Relaxed structures: TaV2C2

Biaxial strain was applied to TaV2C2 in the (11-20) plane. Positive strain is tensile. Indices refer to the conventional cell of the ordered crystal (R-3m). The atoms and the rest of the lattice relaxed, so that the only stress is the imposed one.

TaV2C2 (R-3m), relaxed in PBEsol (GPAW):
{"group": "R-3m", "cell": {"a": 3.01, "c": 20.908}, "sites": [["C", "6c", 0, 0, 0.3984], ["Ta", "3a", 0, 0, 0], ["V", "6c", 0, 0, 0.2192]]}

TaV2C2 (R-3m), -0.8% biaxial strain in the (11-20) plane, relaxed in r2SCAN (VASP):
{"group": "C2/m", "cell": {"a": 5.195, "b": 3.037, "c": 7.169, "beta": 103.98}, "sites": [["C", "4i", 0.1008, 0.5, 0.8039], ["Ta", "2a", 0, 0, 0], ["V", "4i", 0.2181, 0, 0.6569]]}

TaV2C2 (R-3m), -0.8% biaxial strain in the (11-20) plane, relaxed in PBEsol (GPAW):
{"group": "C2/m", "cell": {"a": 5.173, "b": 3.024, "c": 7.126, "beta": 104.0}, "sites": [["C", "4i", 0.1008, 0.5, 0.804], ["Ta", "2a", 0, 0, 0], ["V", "4i", 0.2177, 0, 0.6566]]}

TaV2C2 (R-3m), +0.8% biaxial strain in the (11-20) plane, relaxed in r2SCAN (VASP):
{"group": "C2/m", "cell": {"a": 5.278, "b": 3.011, "c": 7.284, "beta": 103.98}, "sites": [["C", "4i", 0.1021, 0.5, 0.8051], ["Ta", "2a", 0, 0, 0], ["V", "4i", 0.2203, 0, 0.6589]]}

TaV2C2 (R-3m), +0.8% biaxial strain in the (11-20) plane, relaxed in PBEsol (GPAW):
{"group": "C2/m", "cell": {"a": 5.256, "b": 2.998, "c": 7.241, "beta": 104.0}, "sites": [["C", "4i", 0.1023, 0.5, 0.8053], ["Ta", "2a", 0, 0, 0], ["V", "4i", 0.2206, 0, 0.6586]]}

TaV2C2 (R-3m), +1.6% biaxial strain in the (11-20) plane, relaxed in r2SCAN (VASP):
{"group": "C2/m", "cell": {"a": 5.32, "b": 2.999, "c": 7.342, "beta": 103.98}, "sites": [["C", "4i", 0.1027, 0.5, 0.8057], ["Ta", "2a", 0, 0, 0], ["V", "4i", 0.2212, 0, 0.6599]]}

TaV2C2 (R-3m), +1.6% biaxial strain in the (11-20) plane, relaxed in PBEsol (GPAW):
{"group": "C2/m", "cell": {"a": 5.298, "b": 2.985, "c": 7.298, "beta": 104.0}, "sites": [["C", "4i", 0.1031, 0.5, 0.806], ["Ta", "2a", 0, 0, 0], ["V", "4i", 0.222, 0, 0.6597]]}

TaV2C2 (R-3m), +1.6% biaxial strain in the (11-20) plane, other dimensions held, relaxed in r2SCAN (VASP):
{"group": "C2/m", "cell": {"a": 5.32, "b": 3.023, "c": 7.342, "beta": 103.98}, "sites": [["C", "4i", 0.1025, 0.5, 0.8059], ["Ta", "2a", 0, 0, 0], ["V", "4i", 0.2209, 0, 0.6606]]}

TaV2C2 (R-3m), +1.6% biaxial strain in the (11-20) plane, other dimensions held, relaxed in PBEsol (GPAW):
{"group": "C2/m", "cell": {"a": 5.298, "b": 3.01, "c": 7.298, "beta": 104.0}, "sites": [["C", "4i", 0.1028, 0.5, 0.8062], ["Ta", "2a", 0, 0, 0], ["V", "4i", 0.2215, 0, 0.6605]]}
